Relaxed structures: Fe3Co4

Films of Fe3Co4 were cut with (001) or (101) faces. Each has the bulk's composition, and bare surfaces. Indices refer to the conventional cell of the ordered crystal (I4/mmm). On the cubic axes of the simpler crystal in which Fe and Co aren't told apart, (001) is of the type {100} and (101) is of the type {710}. The in-plane lattice was held at the bulk's, and all atoms relaxed.

The (001) surface of Fe3Co4 (I4/mmm), 9.8 Å film, spin-polarized, relaxed in PBEsol:
7
Lattice="2.7919 0 0 0 2.7919 0 0 0 21.3226" pbc="T T F"
Co 0 0 6.572
Fe 1.396 1.396 7.817
Co 0 0 9.275
Fe 1.396 1.396 10.661
Co 0 0 12.048
Fe 1.396 1.396 13.506
Co 0 0 14.75

The (101) surface of Fe3Co4 (I4/mmm), 8.3 Å film, spin-polarized, relaxed in PBEsol:
21
Lattice="2.7919 0 0 -1.3959 9.8909 0 0 0 20.897" pbc="T T F"
Co 0 8.697 6.63
Co 0 5.919 7.035
Fe 0 3.226 7.333
Fe 0 0.432 7.591
Fe 1.396 7.49 8.033
Co 1.396 4.691 8.488
Co 1.396 1.988 8.855
Co 0 9.142 9.226
Co 0 6.357 9.68
Fe 0 3.541 10.115
Fe 0 0.788 10.448
Fe 1.396 7.926 10.782
Co 1.396 5.111 11.217
Co 1.396 2.325 11.671
Co 0 9.479 12.042
Co 0 6.776 12.409
Fe 0 3.977 12.864
Fe 0 1.144 13.306
Fe 1.396 8.241 13.564
Co 1.396 5.548 13.862
Co 1.396 2.77 14.267
